Sc3Co2Ag3 (P-62m)

Sc3Co2Ag3 was derived from Sc3Co2Zn3 (P-62m) by replacing Zn by Ag.

How was it computed?
Our DFT code relaxed the cell in PBEsol, with our DFT code's soft PAW datasets, plane waves to 420 eV, Gaussian smearing of 0.1 eV. A copy was also relaxed with the hybrid HSEsol (our DFT code), the machine-learned potential MACE-MPA-0 and r2SCAN (our DFT code).

Computing times, on virtual CPUs of a shared AMD EPYC server
Method | k-points | One run
PBEsol (our DFT code) | 6×6×11 | 52 s on 1 CPU
MS1 (VASP) | 6×6×11 | not given
r2SCAN (our DFT code) | 6×6×11 | 45 s on 1 CPU
HSEsol (our DFT code) | 5×5×9 | 59 s on 6 CPUs
MACE-MPA-0 | n/a | under 1 s on 1 CPU
PBEsol+DMFT (w2dynamics) | 12×6×6 | not given
One run is the wall time to compute the 8-atom cell from scratch, at fixed geometry with those k-points, plus any analysis of its bands, orbitals and charges, which differs between methods. DMFT's k-points and times are for primitive cells, which can have fewer atoms, and one run covers its bands and all the iterations of its loop.

The properties listed below are for a state with no moment on Co. HSEsol tends to make a metal's bands too wide and its moments too large, so a GGA is often nearer to measurement. HSEsol is HSE06's screened hybrid on PBEsol in place of PBE. The density of states is a broadened average over interpolated bands, and can be 20% or more from the value at the Fermi level itself.

Where are the atoms?
The crystal is hexagonal, P-62m (No. 189), with a = 6.930 Å, c = 3.184 Å. Its sites are Sc 3f (0, 0.5801, 0); Co 2d (1/3, 2/3, 1/2); Ag 3g (0, 0.2315, 1/2).

What does the calculation predict?
Formation energy (eV/atom): PBEsol gives −0.254, MACE-MPA-0 gives −0.223, r2SCAN gives −0.164
Volume per atom (Å³): PBEsol gives 16.56, HSEsol gives 16.55, MACE-MPA-0 gives 17.54, r2SCAN gives 17.02
Bulk modulus (GPa): PBEsol gives 108, MACE-MPA-0 gives 81, r2SCAN gives 103
Density of states at E_F (states/eV per atom): PBEsol gives 0.63, HSEsol gives 0.52, r2SCAN gives 0.60
Shear modulus (GPa): PBEsol gives 39, MACE-MPA-0 gives 30, r2SCAN gives 38
Debye temperature from elasticity (K): PBEsol gives 303, MACE-MPA-0 gives 271, r2SCAN gives 304

It has no band gap in PBEsol, and the states at the Fermi level are mainly Co d and Sc d. It has none in HSEsol either. Dynamical mean-field theory (PBEsol+DMFT in w2dynamics; U = 7.3 eV and J = 0.88 eV on Co d) describes the paramagnet at 600 K. Such results depend on U and J. The paramagnet is a Fermi liquid. It has a mass enhancement of 1.3 and no large unscreened d moment.

What is known of its stability?
At 0 K, PBEsol finds no imaginary vibration at the zone centre.